HgAlBr4 (P-1)

This crystal was built from HgGaBr4 (P-1; itself made from HgGaCl4 by substitution) by replacing Ga by Al.

VASP relaxed the cell in r2SCAN+D3(BJ), with PBE PAW potentials (Al, Br, Hg), a 450 eV cutoff, Gaussian smearing of 0.02 eV. That geometry also served for G0W0@r2SCAN (VASP). A copy was also relaxed with rev-vdW-DF2 (VASP).

Computing times, on virtual CPUs of a shared AMD EPYC server
Method | k-points | One run
r2SCAN+D3(BJ) (VASP) | 5×4×3 | not given
r2SCAN+D3(BJ) (GPAW) | 5×4×3 | 7.2 min on 8 CPUs
rev-vdW-DF2 (VASP) | 5×4×3 | not given
r2SCAN+rVV10 (VASP) | 5×4×3 | not given
TASK (GPAW) | 5×4×3 | 3.9 min on 8 CPUs
DD-r2SCANH (VASP) | 3×3×2 | not given
HSE06+D3(BJ) (VASP) | 3×3×2 | not given
G0W0@r2SCAN (VASP) | 2×2×2 | not given
G0W0+BSE (VASP) | 4×4×3 | not given
One run is the wall time to compute the 12-atom cell from scratch, at fixed geometry with those k-points, plus any analysis of its bands, orbitals and charges, which differs between methods. One run of DD-r2SCANH (VASP) leaves out the run for its permittivity. Semilocal runs correct the energies, forces and stresses of HSE06+D3(BJ) (VASP) for a coarse k-mesh, and a single run's time leaves them out. The time of a method with +BSE in its name includes its semilocal bands and screening, but not the run whose gap it borrows.

The G0W0@r2SCAN gap is rough, as its basis and k-mesh aren't fully converged. Spin-orbit coupling is left out of the properties listed below, though the crystal holds Hg. The formation energy's elemental references include the Br2 molecule.

Property | r2SCAN+D3(BJ) | G0W0@r2SCAN | rev-vdW-DF2
Band gap (eV) | 2.70 | 4.30 | 2.14
Formation energy (eV/atom) | −1.209 | n/a | −1.117
Volume per atom (Å³) | 31.13 | n/a | 31.09
Harmonic-mean electron mass (m_e) | 1.391 | n/a | 1.106
Harmonic-mean hole mass (m_e) | 1.21 | n/a | 1.12

In r2SCAN+D3(BJ) the gap is indirect; the valence edge is mainly Br p and Hg s; the conduction edge is mainly Hg s and Br p. Excitons were added by the Bethe-Salpeter equation (G0W0+BSE, in VASP), on r2SCAN bands moved rigidly to the gap of G0W0@r2SCAN. In tests, such excitons' binding energies lay 10 to 90% above those of published calculations. The ions are held still. In a polar crystal their screening weakens the real binding, at times severalfold if it is well under 1 eV. The equation's k-mesh and limited bands can put its refractive index 5% off, or 10% near the absorption edge. Too narrow a borrowed gap puts the excitons too low by as much, and an index too high. In G0W0+BSE, the lowest direct exciton's binding energy is 0.78 eV, the lowest bright exciton's energy is 3.62 eV and the mean refractive index at 589 nm is 2.04. The binding energy counts from the smallest direct gap, and that exciton is bright.

The crystal is triclinic (P-1). Its primitive cell in fractional coordinates:
a, b, c = 6.671, 6.747, 9.796 Å; α, β, γ = 83.15°, 75.12°, 61.23°
Al 0.3891 0.8463 0.7577
Al 0.6109 0.1537 0.2423
Br 0.754 0.5267 0.6688
Br 0.246 0.4733 0.3312
Br 0.3296 0.8289 0.9986
Br 0.6704 0.1711 0.0014
Br 0.1118 0.8257 0.6716
Br 0.8882 0.1743 0.3284
Br 0.4175 0.1687 0.6799
Br 0.5825 0.8313 0.3201
Hg 0.9486 0.5053 0.8802
Hg 0.0514 0.4947 0.1198